Relaxed structures: BiVO4

In BiVO4, every Bi atom was replaced by P, As or Sb. Each began in the structure of BiVO4, and the atoms and the lattice relaxed within its symmetry.

PVO4 (I41/amd), spin-polarized, unstable to distortion according to a learned potential, relaxed in LDA (SIESTA):
{"group": "I4_1/amd", "origin": 2, "cell": {"a": 6.271, "c": 5.722}, "sites": [["O", "16h", 0, 0.0638, 0.1982], ["P", "4b", 0, 0.25, 0.375], ["V", "4a", 0, 0.25, 0.875]]}

AsVO4 (I41/amd), unstable to distortion according to a learned potential, relaxed in LDA (SIESTA):
{"group": "I4_1/amd", "origin": 2, "cell": {"a": 6.773, "c": 6.178}, "sites": [["As", "4b", 0, 0.25, 0.375], ["O", "16h", 0, 0.0568, 0.6976], ["V", "4a", 0, 0.25, 0.875]]}

SbVO4 (I41/amd), unstable to distortion according to a learned potential, relaxed in PBEsol (our DFT code):
{"group": "I4_1/amd", "origin": 2, "cell": {"a": 7.136, "c": 6.336}, "sites": [["O", "16h", 0, 0.0659, 0.7007], ["Sb", "4b", 0, 0.25, 0.375], ["V", "4a", 0, 0.25, 0.875]]}

SbVO4 (I41/amd), unstable to distortion according to a learned potential, relaxed in LDA (SIESTA):
{"group": "I4_1/amd", "origin": 2, "cell": {"a": 7.126, "c": 6.332}, "sites": [["O", "16h", 0, 0.0664, 0.7007], ["Sb", "4b", 0, 0.25, 0.375], ["V", "4a", 0, 0.25, 0.875]]}
